Relaxed structures: Cu2ZnGeS4

In Cu2ZnGeS4, one S atom in 16 (site 1 of 3) was replaced by P, Cl or As. All runs used one cell of 32 atoms, in which the atoms and the lattice relaxed.

P substituting for S (site 1 of 3) in Cu2ZnGeS4 (Pmn21), 1 in 16, relaxed in r2SCAN:
32
Lattice="0 6.5092 6.1948 0 -6.4981 6.1832 7.3803 -0.0055 -6.189" pbc="T T T"
Cu 5.537 1.108 -3.113
S 5.484 -1.053 -2.314
Cu 1.844 -1.124 0.019
Cu 5.56 -1.109 -0.016
Zn 3.66 2.227 0.039
S 5.587 -5.465 0.793
S 1.793 1.039 0.799
S 5.56 1.067 0.812
S 3.712 -2.098 0.873
Ge 3.71 -2.159 3.139
Cu 1.844 1.114 3.076
Cu 5.523 1.094 3.094
Ge 3.67 4.345 3.145
Zn 0 -2.269 3.152
S 3.692 -4.279 3.873
S 1.896 -1.047 3.875
S 5.492 -1.049 3.927
S 3.688 2.225 3.878
S 1.888 5.454 3.933
S 0 2.105 3.986
Ge 0 -4.258 6.238
Cu 1.82 -1.103 6.173
Cu 5.536 -1.118 6.208
Ge 0 2.157 6.227
Zn 3.72 2.233 6.228
P 0 -2.122 6.961
S 1.82 1.073 7.001
S 0 4.274 6.988
S 3.669 -2.093 7.062
Zn 0 -2.235 9.255
Cu 1.858 1.099 9.283
S 0 2.078 10.16

P substituting for S (site 1 of 3) in Cu2ZnGeS4 (Pmn21), 1 in 16, relaxed in PBEsol:
32
Lattice="0 6.4549 6.1545 0 -6.4436 6.1426 7.3404 -0.0056 -6.1485" pbc="T T T"
Cu 5.506 1.097 -3.09
S 5.466 -1.031 -2.289
Cu 1.833 -1.111 0.019
Cu 5.514 -1.088 -0.025
Zn 3.64 2.203 0.038
S 5.549 -5.432 0.8
S 3.69 -2.076 0.843
S 1.792 1.017 0.806
S 5.518 1.041 0.82
Zn 0 -2.247 3.129
Ge 3.691 -2.145 3.116
Cu 1.835 1.103 3.059
Cu 5.493 1.083 3.076
Ge 3.65 4.304 3.122
S 3.672 -4.274 3.847
S 1.874 -1.025 3.86
S 5.476 -1.028 3.914
S 0 2.079 3.936
S 3.668 2.175 3.853
S 1.865 5.421 3.92
Cu 1.826 -1.082 6.123
Ge 0 -4.212 6.201
Cu 5.507 -1.106 6.168
Ge 0 2.138 6.188
Zn 3.7 2.209 6.187
P 0 -2.071 6.915
S 0 4.265 6.942
S 3.651 -2.07 6.991
S 1.823 1.047 6.969
Zn 0 -2.213 9.198
Cu 1.847 1.088 9.225
S 0 2.053 10.076

Cl substituting for S (site 1 of 3) in Cu2ZnGeS4 (Pmn21), 1 in 16, spin-polarized, relaxed in r2SCAN:
32
Lattice="0 6.6239 6.2545 0 -6.5166 6.1418 7.4077 -0.0536 -6.1981" pbc="T T T"
Cu 5.564 1.056 -3.108
S 5.541 -1.134 -2.324
Cu 5.367 -0.937 -0.101
Cu 1.901 -1.17 0.013
Zn 3.64 2.236 0.056
S 5.575 -5.599 0.762
S 1.833 0.972 0.818
S 5.573 1.131 0.796
S 3.76 -2.165 0.871
Zn 0 -2.345 3.11
Ge 3.703 -2.189 3.129
Cu 1.843 1.11 3.09
Cu 5.501 1.127 3.068
Ge 3.705 4.381 3.185
S 3.721 -4.31 3.848
S 1.867 -1.081 3.874
S 5.454 -1.015 3.935
S 3.686 2.26 3.905
S 0 2.184 3.963
S 1.954 5.555 3.992
Ge 0 -4.395 6.139
Cu 2.041 -0.884 6.097
Cu 5.507 -1.116 6.211
Ge 0 2.258 6.23
Zn 3.767 2.29 6.254
S 1.835 1.185 6.994
S 0 4.371 7.001
S 3.647 -2.112 7.07
Cl 0 -1.758 7.203
Cu 1.907 1.18 9.266
Zn 0 -2.082 9.509
S 0 2.078 10.082

Cl substituting for S (site 1 of 3) in Cu2ZnGeS4 (Pmn21), 1 in 16, spin-polarized, relaxed in PBEsol:
32
Lattice="0 6.5555 6.2039 0 -6.4622 6.1057 7.3726 -0.0467 -6.1548" pbc="T T T"
Cu 5.534 1.05 -3.086
S 5.527 -1.102 -2.297
Cu 5.367 -0.948 -0.089
Cu 1.887 -1.162 0.01
Zn 3.623 2.207 0.052
S 5.54 -5.558 0.773
S 3.738 -2.137 0.842
S 1.833 0.951 0.822
S 5.536 1.105 0.8
Cu 5.477 1.122 3.05
Zn 0 -2.319 3.086
Ge 3.684 -2.173 3.108
Cu 1.838 1.096 3.069
Ge 3.689 4.336 3.157
S 3.707 -4.304 3.823
S 1.845 -1.056 3.858
S 5.443 -0.991 3.914
S 0 2.142 3.907
S 3.666 2.205 3.872
S 1.93 5.518 3.963
Ge 0 -4.328 6.118
Cu 2.006 -0.901 6.066
Cu 5.485 -1.115 6.165
Ge 0 2.231 6.184
Zn 3.75 2.254 6.207
S 0 4.356 6.944
S 3.635 -2.09 6.997
S 1.837 1.151 6.955
Cl 0 -1.743 7.138
Cu 1.896 1.169 9.205
Zn 0 -2.077 9.452
S 0 2.049 9.997

As substituting for S (site 1 of 3) in Cu2ZnGeS4 (Pmn21), 1 in 16, relaxed in r2SCAN:
32
Lattice="0 6.5355 6.2168 0 -6.5148 6.1951 7.392 -0.0103 -6.2059" pbc="T T T"
Cu 5.545 1.11 -3.127
S 5.491 -1.06 -2.343
Cu 5.465 -1.043 -0.063
Cu 1.853 -1.139 0.028
Zn 3.655 2.231 0.035
S 5.594 -5.499 0.789
S 1.798 1.026 0.8
S 5.561 1.086 0.824
S 3.718 -2.121 0.878
Ge 3.721 -2.169 3.147
Cu 1.847 1.12 3.079
Cu 5.524 1.093 3.107
Zn 0 -2.29 3.161
Ge 3.671 4.356 3.158
S 3.701 -4.29 3.88
S 1.901 -1.05 3.863
S 3.691 2.235 3.891
S 5.49 -1.047 3.952
S 0 2.102 4.009
S 1.902 5.478 3.963
Cu 1.927 -1.033 6.143
Ge 0 -4.304 6.238
Cu 5.539 -1.129 6.234
Zn 3.737 2.241 6.241
Ge 0 2.166 6.252
As 0 -2.072 6.98
S 1.831 1.096 7.03
S 0 4.285 7.012
S 3.674 -2.111 7.084
Cu 1.868 1.103 9.313
Zn 0 -2.238 9.353
S 0 2.076 10.179

As substituting for S (site 1 of 3) in Cu2ZnGeS4 (Pmn21), 1 in 16, relaxed in PBEsol:
32
Lattice="0 6.4835 6.1767 0 -6.465 6.1573 7.3486 -0.0092 -6.167" pbc="T T T"
Cu 5.513 1.104 -3.106
S 5.469 -1.037 -2.321
Cu 5.42 -1.021 -0.073
Cu 1.842 -1.131 0.03
Zn 3.633 2.206 0.033
S 5.553 -5.471 0.797
S 3.696 -2.102 0.849
S 1.796 1.003 0.807
S 5.515 1.061 0.833
Zn 0 -2.269 3.141
Ge 3.701 -2.157 3.125
Cu 1.836 1.113 3.061
Cu 5.492 1.084 3.091
Ge 3.647 4.317 3.135
S 1.88 -1.027 3.846
S 3.68 -4.289 3.856
S 5.471 -1.026 3.941
S 3.669 2.186 3.865
S 0 2.076 3.961
S 1.878 5.449 3.95
Cu 1.928 -1.012 6.094
Ge 0 -4.263 6.204
Cu 5.507 -1.122 6.197
Ge 0 2.147 6.213
Zn 3.716 2.216 6.2
As 0 -2.024 6.939
S 3.652 -2.093 7.016
S 1.834 1.07 7
S 0 4.276 6.968
Zn 0 -2.219 9.303
Cu 1.857 1.093 9.258
S 0 2.051 10.098
